Relaxed structures: Mn2Ge

In Mn2Ge, the spins of the Mn atoms were started parallel, alternating in sign from one plane of Mn to the next, or absent. The atoms, the lattice and the sizes of the moments relaxed in each state.

Mn2Ge (P63/mmc), spins ferromagnetic, relaxed in PBEsol (our DFT code):
{"group": "P6_3/mmc", "cell": {"a": 4.11, "c": 4.976}, "sites": [["Ge", "2d", "1/3", "2/3", 0.75], ["Mn", "2a", 0, 0, 0], ["Mn", "2c", "1/3", "2/3", 0.25]]}

Mn2Ge (P63/mmc), spins ferromagnetic, relaxed in BEEF-vdW (VASP):
{"group": "P6_3/mmc", "cell": {"a": 4.201, "c": 5.12}, "sites": [["Ge", "2d", "1/3", "2/3", 0.75], ["Mn", "2a", 0, 0, 0], ["Mn", "2c", "1/3", "2/3", 0.25]]}

Mn2Ge (P63/mmc), spins ferromagnetic, relaxed in optB88-vdW (VASP):
{"group": "P6_3/mmc", "cell": {"a": 4.181, "c": 5.065}, "sites": [["Ge", "2d", "1/3", "2/3", 0.75], ["Mn", "2a", 0, 0, 0], ["Mn", "2c", "1/3", "2/3", 0.25]]}

Mn2Ge (started in P63/mmc), spins alternating (11-20) planes, relaxed in PBEsol (our DFT code):
{"group": "Cmcm", "cell": {"a": 4.076, "b": 7.291, "c": 4.924}, "sites": [["Ge", "4c", 0, 0.3537, 0.75], ["Mn", "4a", 0, 0, 0], ["Mn", "4c", 0, 0.3117, 0.25]]}

Mn2Ge (started in P63/mmc), spins alternating (11-20) planes, relaxed in BEEF-vdW (VASP):
{"group": "Cmcm", "cell": {"a": 4.231, "b": 7.346, "c": 5.084}, "sites": [["Ge", "4c", 0, 0.3444, 0.75], ["Mn", "4a", 0, 0, 0], ["Mn", "4c", 0, 0.3197, 0.25]]}

Mn2Ge (started in P63/mmc), spins alternating (11-20) planes, relaxed in optB88-vdW (VASP):
{"group": "Cmcm", "cell": {"a": 4.19, "b": 7.35, "c": 5.035}, "sites": [["Ge", "4c", 0, 0.3488, 0.75], ["Mn", "4a", 0, 0, 0], ["Mn", "4c", 0, 0.3149, 0.25]]}

Mn2Ge (P63/mmc), no spin, relaxed in PBEsol (our DFT code):
{"group": "P6_3/mmc", "cell": {"a": 4.115, "c": 4.708}, "sites": [["Ge", "2d", "1/3", "2/3", 0.75], ["Mn", "2a", 0, 0, 0], ["Mn", "2c", "1/3", "2/3", 0.25]]}

Mn2Ge (P63/mmc), no spin, relaxed in BEEF-vdW (VASP):
{"group": "P6_3/mmc", "cell": {"a": 4.17, "c": 4.777}, "sites": [["Ge", "2d", "1/3", "2/3", 0.75], ["Mn", "2a", 0, 0, 0], ["Mn", "2c", "1/3", "2/3", 0.25]]}

Mn2Ge (P63/mmc), no spin, relaxed in optB88-vdW (VASP):
{"group": "P6_3/mmc", "cell": {"a": 4.186, "c": 4.759}, "sites": [["Ge", "2d", "1/3", "2/3", 0.75], ["Mn", "2a", 0, 0, 0], ["Mn", "2c", "1/3", "2/3", 0.25]]}
